Relaxed structures: CdAl2Se4

In CdAl2Se4, a fraction x of the Al atoms was replaced by In. Every composition used one cell of 7 atoms with 2 of these sites, and the atoms and the lattice relaxed.

CdAl2Se4 (I-4), relaxed in LDA (GPAW):
{"group": "I-4", "cell": {"a": 5.649, "c": 10.67}, "sites": [["Al", "2b", 0, 0, 0.5], ["Al", "2d", 0, 0.5, 0.75], ["Cd", "2a", 0, 0, 0], ["Se", "8g", 0.2236, 0.2434, 0.3605]]}

CdAlInSe4 (I-4), relaxed in LDA (GPAW):
{"group": "I-4", "cell": {"a": 5.627, "c": 11.208}, "sites": [["Al", "2b", 0, 0, 0.5], ["Cd", "2a", 0, 0, 0], ["In", "2d", 0, 0.5, 0.75], ["Se", "8g", 0.2043, 0.262, 0.3669]]}

CdIn2Se4 (I-4), relaxed in LDA (GPAW):
{"group": "I-4", "cell": {"a": 5.74, "c": 11.394}, "sites": [["Cd", "2a", 0, 0, 0], ["In", "2b", 0, 0, 0.5], ["In", "2d", 0, 0.5, 0.75], ["Se", "8g", 0.219, 0.2758, 0.3601]]}
